Relaxed structures: ZnGeO3

Biaxial strain was applied to ZnGeO3 in the (10-10) plane. Positive strain is tensile. Indices refer to the conventional cell of the ordered crystal (R-3). The atoms and the rest of the lattice relaxed, so that the only stress is the imposed one.

ZnGeO3 (R-3), -1% biaxial strain in the (10-10) plane, relaxed in PBE (GPAW):
{"group": "P-1", "cell": {"a": 4.991, "b": 5.059, "c": 5.459, "alpha": 117.32, "beta": 90.02, "gamma": 119.53}, "sites": [["Ge", "2i", 0.1557, 0.3107, 0.4689], ["O", "2i", 0.0494, 0.834, 0.2709], ["O", "2i", 0.2147, 0.7737, 0.731], ["O", "2i", 0.4391, 0.4844, 0.2675], ["Zn", "2i", 0.3727, 0.7407, 0.1048]]}

ZnGeO3 (R-3), -0.5% biaxial strain in the (10-10) plane, relaxed in PBE (GPAW):
{"group": "P-1", "cell": {"a": 5.017, "b": 5.05, "c": 5.484, "alpha": 117.22, "beta": 90.01, "gamma": 119.76}, "sites": [["Ge", "2i", 0.1562, 0.312, 0.4694], ["O", "2i", 0.0481, 0.8329, 0.2708], ["O", "2i", 0.2148, 0.7745, 0.7303], ["O", "2i", 0.4392, 0.485, 0.2689], ["Zn", "2i", 0.3706, 0.739, 0.1048]]}

ZnGeO3 (R-3), +0.5% biaxial strain in the (10-10) plane, relaxed in PBE (GPAW):
{"group": "P-1", "cell": {"a": 5.031, "b": 5.035, "c": 5.526, "alpha": 90.68, "beta": 116.72, "gamma": 119.56}, "sites": [["Ge", "2i", 0.3136, 0.1576, 0.4707], ["O", "2i", 0.1666, 0.9532, 0.7276], ["O", "2i", 0.226, 0.7848, 0.2697], ["O", "2i", 0.4869, 0.4376, 0.2713], ["Zn", "2i", 0.2601, 0.6321, 0.8943]]}

ZnGeO3 (R-3), +1% biaxial strain in the (10-10) plane, relaxed in PBE (GPAW):
{"group": "P-1", "cell": {"a": 5.019, "b": 5.031, "c": 5.529, "alpha": 91.63, "beta": 115.97, "gamma": 119.11}, "sites": [["Ge", "2i", 0.314, 0.1589, 0.4718], ["O", "2i", 0.1634, 0.9527, 0.7251], ["O", "2i", 0.2285, 0.7843, 0.2685], ["O", "2i", 0.489, 0.4349, 0.2724], ["Zn", "2i", 0.2557, 0.6336, 0.8928]]}

ZnGeO3 (R-3), +1% biaxial strain in the (10-10) plane, other dimensions held, relaxed in PBE (GPAW):
{"group": "P-1", "cell": {"a": 5.054, "b": 5.054, "c": 5.555, "alpha": 63.08, "beta": 63.08, "gamma": 60.49}, "sites": [["Ge", "2i", 0.1576, 0.1578, 0.5284], ["O", "2i", 0.0459, 0.7862, 0.7285], ["O", "2i", 0.2144, 0.5609, 0.2722], ["O", "2i", 0.4395, 0.0474, 0.7275], ["Zn", "2i", 0.3677, 0.3704, 0.8915]]}
